Relaxed structures: Sn3Ge4

One point defect at a time was put into Sn3Ge4: Ge vacancy (site 2 of 8); Ge vacancy (site 4 of 8); Ge-on-Sn antisite (site 1 of 6). The perfect cell has 42 atoms. Its lattice was held, and the atoms relaxed.

Sn3Ge4 (Cm), relaxed in r2SCAN:
{"group": "Cm", "cell": {"a": 7.431, "b": 4.291, "c": 24.732, "beta": 95.75}, "sites": [["Ge", "2a", 0.0365, 0.5, 0.6093], ["Ge", "2a", 0.0698, 0.5, 0.7096], ["Ge", "2a", 0.1119, 0, 0.3351], ["Ge", "2a", 0.2464, 0, 0.7396], ["Ge", "2a", 0.3266, 0.5, 0.4794], ["Ge", "2a", 0.3599, 0.5, 0.5795], ["Ge", "2a", 0.4613, 0.5, 0.8844], ["Ge", "2a", 0.4946, 0.5, 0.9843], ["Sn", "2a", 0.1478, 0, 0.4428], ["Sn", "2a", 0.1736, 0.5, 0.0211], ["Sn", "2a", 0.2119, 0.5, 0.1359], ["Sn", "2a", 0.2824, 0, 0.8476], ["Sn", "2a", 0.3944, 0, 0.1833], ["Sn", "2a", 0.4329, 0, 0.2982]]}

Sn3Ge4 (Cm), relaxed in PBEsol:
{"group": "Cm", "cell": {"a": 7.406, "b": 4.276, "c": 24.742, "beta": 95.73}, "sites": [["Ge", "2a", 0.0365, 0.5, 0.6093], ["Ge", "2a", 0.0698, 0.5, 0.7097], ["Ge", "2a", 0.112, 0, 0.3354], ["Ge", "2a", 0.2464, 0, 0.7393], ["Ge", "2a", 0.3267, 0.5, 0.4797], ["Ge", "2a", 0.36, 0.5, 0.5798], ["Ge", "2a", 0.4613, 0.5, 0.8842], ["Ge", "2a", 0.4945, 0.5, 0.984], ["Sn", "2a", 0.1478, 0, 0.4429], ["Sn", "2a", 0.1736, 0.5, 0.021], ["Sn", "2a", 0.2117, 0.5, 0.1353], ["Sn", "2a", 0.2823, 0, 0.8472], ["Sn", "2a", 0.3946, 0, 0.1839], ["Sn", "2a", 0.4329, 0, 0.2983]]}

A neutral Ge vacancy (site 2 of 8) in Sn3Ge4 (Cm), 42-atom cell, relaxed in r2SCAN:
41
Lattice="0 -7.4314 0 -6.4358 -3.7157 0 2.1453 -1.2386 -24.6072" pbc="T T T"
Ge -2.109 -8.691 -24.261
Ge -4.267 -4.967 -24.242
Ge 0.023 -4.968 -24.242
Ge -2.139 -8.673 -21.781
Ge -4.289 -4.953 -21.769
Ge 0 -4.956 -21.769
Sn -4.291 -7.431 -20.844
Sn -0.003 -7.431 -20.842
Sn -2.147 -3.714 -20.842
Ge -4.33 -7.409 -18.158
Ge -0.036 -7.409 -18.162
Ge -2.182 -3.695 -18.162
Ge -4.327 -9.887 -17.41
Ge -2.182 -6.172 -17.41
Ge -0.053 -2.447 -17.406
Ge -4.35 -9.872 -14.918
Ge -2.207 -6.159 -14.918
Ge -0.077 -2.433 -14.911
Ge -4.357 -4.935 -14.194
Ge -0.05 -4.907 -14.194
Ge -2.243 -8.613 -14.12
Ge -4.398 -4.917 -11.722
Ge -0.086 -4.88 -11.722
Ge -2.285 -8.589 -11.605
Sn -0.079 -7.353 -10.796
Sn -2.253 -3.686 -10.796
Sn -4.464 -7.331 -10.6
Ge 0.107 -7.427 -8.143
Ge -2.096 -3.811 -8.143
Sn 0.46 -2.743 -7.79
Sn -4.147 -9.55 -7.484
Sn -2.384 -6.497 -7.484
Sn 0.127 -2.55 -4.833
Sn -4.198 -9.98 -4.64
Sn -2.037 -6.237 -4.64
Sn -2.014 -8.746 -3.447
Sn -4.23 -5.06 -3.414
Sn 0.122 -4.954 -3.414
Sn -2.095 -8.699 -0.589
Sn -4.269 -4.969 -0.565
Sn 0.023 -4.966 -0.565

A neutral Ge vacancy (site 2 of 8) in Sn3Ge4 (Cm), 42-atom cell, relaxed in PBEsol:
41
Lattice="0 -7.406 0 -6.4138 -3.703 0 2.1379 -1.2343 -24.6188" pbc="T T T"
Ge -2.141 -8.638 -24.276
Ge -4.278 -4.937 -24.255
Ge -0.001 -4.936 -24.255
Ge -2.141 -8.639 -21.795
Ge -4.277 -4.937 -21.78
Ge -0.001 -4.936 -21.78
Sn -4.275 -7.406 -20.837
Sn -0.004 -7.407 -20.844
Sn -2.139 -3.699 -20.844
Ge -4.275 -7.406 -18.153
Ge -0.003 -7.406 -18.164
Ge -2.14 -3.701 -18.164
Ge -4.277 -9.88 -17.411
Ge -2.134 -6.168 -17.411
Ge -0.007 -2.465 -17.411
Ge -4.277 -9.88 -14.914
Ge -2.134 -6.168 -14.914
Ge -0.008 -2.464 -14.914
Ge -2.16 -8.628 -14.166
Ge -4.277 -4.959 -14.168
Ge 0.018 -4.925 -14.168
Ge -2.188 -8.611 -11.678
Ge -4.277 -4.99 -11.684
Ge 0.045 -4.91 -11.684
Sn -0.001 -7.405 -10.784
Sn -2.139 -3.703 -10.784
Sn -4.282 -7.402 -10.497
Ge 0.009 -7.406 -8.118
Ge -2.133 -3.71 -8.118
Sn -4.264 -9.4 -7.625
Sn -2.543 -6.419 -7.625
Sn 0.424 -2.713 -7.646
Sn -4.274 -9.898 -4.751
Sn -2.117 -6.162 -4.751
Sn -0.016 -2.46 -4.767
Sn -2.167 -8.623 -3.434
Sn -4.278 -4.981 -3.434
Sn 0.037 -4.913 -3.434
Sn -2.132 -8.644 -0.586
Sn -4.278 -4.926 -0.586
Sn -0.01 -4.941 -0.586

A neutral Ge vacancy (site 4 of 8) in Sn3Ge4 (Cm), 42-atom cell, relaxed in r2SCAN:
41
Lattice="0 -7.4314 0 -6.4358 -3.7157 0 2.1453 -1.2386 -24.6072" pbc="T T T"
Ge -2.148 -8.665 -24.146
Ge -4.289 -4.955 -24.141
Ge -0.006 -4.955 -24.146
Ge -2.144 -8.669 -21.672
Ge -4.288 -4.956 -21.665
Ge 0 -4.955 -21.672
Sn -4.289 -7.436 -20.745
Sn 0 -7.431 -20.747
Sn -2.141 -3.714 -20.745
Ge -4.285 -7.44 -18.064
Ge 0.003 -7.433 -18.065
Ge -2.135 -3.716 -18.064
Ge -4.284 -9.938 -17.319
Ge -2.16 -6.184 -17.327
Ge 0.029 -2.468 -17.319
Ge -4.279 -9.922 -14.822
Ge -2.138 -6.197 -14.833
Ge 0.018 -2.481 -14.822
Ge -2.133 -8.673 -14.116
Ge 0.008 -4.963 -14.116
Ge -4.271 -4.966 -13.967
Ge -2.146 -8.658 -11.647
Ge -0.011 -4.96 -11.647
Sn 0.331 -7.622 -11.002
Sn -4.307 -7.046 -11.025
Sn -2.487 -3.895 -11.025
Ge -4.298 -7.409 -8.334
Ge 0.006 -7.435 -8.32
Ge -2.168 -3.72 -8.334
Sn -4.296 -9.906 -7.391
Sn -2.158 -6.186 -7.39
Sn -0.005 -2.473 -7.391
Sn -4.293 -9.891 -4.535
Sn -2.137 -6.197 -4.535
Sn -0.017 -2.484 -4.535
Sn -2.148 -8.668 -3.297
Sn -4.295 -4.952 -3.333
Sn -0.003 -4.953 -3.297
Sn -2.147 -8.668 -0.453
Sn -4.294 -4.952 -0.476
Sn -0.003 -4.954 -0.453

A neutral Ge vacancy (site 4 of 8) in Sn3Ge4 (Cm), 42-atom cell, relaxed in PBEsol:
41
Lattice="0 -7.406 0 -6.4138 -3.703 0 2.1379 -1.2343 -24.6188" pbc="T T T"
Ge -2.14 -8.633 -24.151
Ge -0.007 -4.939 -24.151
Ge -4.272 -4.939 -24.141
Ge -2.136 -8.639 -21.674
Ge -4.271 -4.94 -21.662
Ge 0 -4.94 -21.674
Sn -4.274 -7.413 -20.726
Sn 0 -7.406 -20.727
Sn -2.131 -3.701 -20.726
Ge -4.273 -7.416 -18.044
Ge -0.004 -7.403 -18.043
Ge -2.128 -3.7 -18.044
Ge -4.273 -9.903 -17.299
Ge -2.158 -6.16 -17.303
Ge 0.026 -2.457 -17.299
Ge -4.27 -9.894 -14.798
Ge -2.148 -6.166 -14.802
Ge 0.019 -2.464 -14.798
Ge -2.133 -8.641 -14.104
Ge 0.003 -4.941 -14.104
Ge -4.271 -4.94 -13.868
Ge -2.139 -8.638 -11.629
Ge -0.002 -4.938 -11.629
Sn 0.386 -7.629 -11.077
Sn -4.279 -6.958 -11.078
Sn -2.527 -3.925 -11.078
Ge -4.281 -7.388 -8.388
Ge 0.007 -7.41 -8.388
Ge -2.156 -3.707 -8.388
Sn -4.281 -9.878 -7.435
Sn -2.148 -6.166 -7.433
Sn 0 -2.462 -7.435
Sn -4.274 -9.853 -4.579
Sn -2.125 -6.179 -4.578
Sn -0.018 -2.481 -4.579
Sn -2.136 -8.639 -3.301
Sn -4.28 -4.935 -3.348
Sn 0 -4.94 -3.301
Sn -2.139 -8.638 -0.457
Sn -4.28 -4.935 -0.489
Sn -0.002 -4.938 -0.457

A neutral Ge-on-Sn antisite (site 1 of 6) in Sn3Ge4 (Cm), 42-atom cell, relaxed in r2SCAN:
42
Lattice="0 -7.4314 0 -6.4358 -3.7157 0 2.1453 -1.2386 -24.6072" pbc="T T T"
Ge -2.146 -8.561 -24.274
Ge -4.197 -5.009 -24.274
Ge -0.094 -5.008 -24.274
Ge -2.143 -8.653 -21.808
Ge -4.273 -4.964 -21.807
Ge -0.013 -4.964 -21.808
Sn -4.297 -7.437 -20.892
Sn 0.01 -7.437 -20.892
Sn -2.143 -3.708 -20.892
Ge -4.297 -7.435 -18.224
Ge 0.005 -7.434 -18.224
Ge -2.145 -3.708 -18.224
Ge -4.291 -9.909 -17.474
Ge -2.146 -6.192 -17.488
Ge 0 -2.476 -17.474
Ge -4.291 -9.909 -15
Ge -2.146 -6.192 -15.008
Ge 0 -2.477 -15
Ge -2.146 -8.669 -14.263
Ge -4.29 -4.954 -14.256
Ge -0.001 -4.954 -14.263
Ge -2.146 -8.669 -11.794
Ge -4.29 -4.955 -11.783
Ge -0.001 -4.955 -11.794
Sn -4.292 -7.436 -10.881
Sn -0.004 -7.429 -10.881
Sn -2.142 -3.713 -10.881
Ge -4.292 -7.44 -8.221
Ge -0.009 -7.426 -8.221
Ge -2.138 -3.71 -8.221
Sn -4.292 -9.923 -7.303
Sn -2.16 -6.185 -7.304
Sn 0.012 -2.469 -7.303
Sn -4.289 -9.954 -4.466
Sn -2.183 -6.171 -4.467
Sn 0.04 -2.456 -4.466
Sn -2.144 -8.67 -3.348
Sn 0.001 -4.955 -3.348
Sn -4.289 -4.955 -3.168
Sn -2.146 -8.67 -0.53
Ge -4.291 -4.954 -0.478
Sn -0.001 -4.954 -0.53

A neutral Ge-on-Sn antisite (site 1 of 6) in Sn3Ge4 (Cm), 42-atom cell, relaxed in PBEsol:
42
Lattice="0 -7.406 0 -6.4138 -3.703 0 2.1379 -1.2343 -24.6188" pbc="T T T"
Ge -2.138 -8.533 -24.28
Ge -4.183 -4.991 -24.279
Ge -0.092 -4.991 -24.28
Ge -2.137 -8.624 -21.814
Ge -4.261 -4.946 -21.812
Ge -0.013 -4.946 -21.814
Sn -4.283 -7.411 -20.893
Sn 0.008 -7.411 -20.894
Sn -2.137 -3.694 -20.893
Ge -4.282 -7.41 -18.228
Ge 0.005 -7.409 -18.229
Ge -2.138 -3.696 -18.228
Ge -4.276 -9.875 -17.486
Ge -2.139 -6.171 -17.5
Ge 0 -2.468 -17.486
Ge -4.277 -9.875 -15.009
Ge -2.139 -6.171 -15.019
Ge 0 -2.468 -15.009
Ge -2.138 -8.639 -14.279
Ge -4.276 -4.937 -14.271
Ge -0.001 -4.937 -14.279
Ge -2.138 -8.639 -11.808
Ge -4.275 -4.938 -11.796
Ge -0.001 -4.938 -11.808
Sn -4.277 -7.411 -10.89
Sn -0.004 -7.404 -10.889
Sn -2.134 -3.7 -10.89
Ge -4.277 -7.417 -8.234
Ge -0.01 -7.4 -8.234
Ge -2.129 -3.696 -8.234
Sn -4.276 -9.89 -7.31
Sn -2.152 -6.163 -7.312
Sn 0.013 -2.46 -7.31
Sn -4.274 -9.924 -4.482
Sn -2.179 -6.148 -4.483
Sn 0.043 -2.445 -4.482
Sn -2.136 -8.641 -3.331
Sn 0.001 -4.939 -3.331
Sn -4.274 -4.938 -3.148
Sn -2.138 -8.64 -0.518
Ge -4.276 -4.937 -0.467
Sn 0 -4.937 -0.518
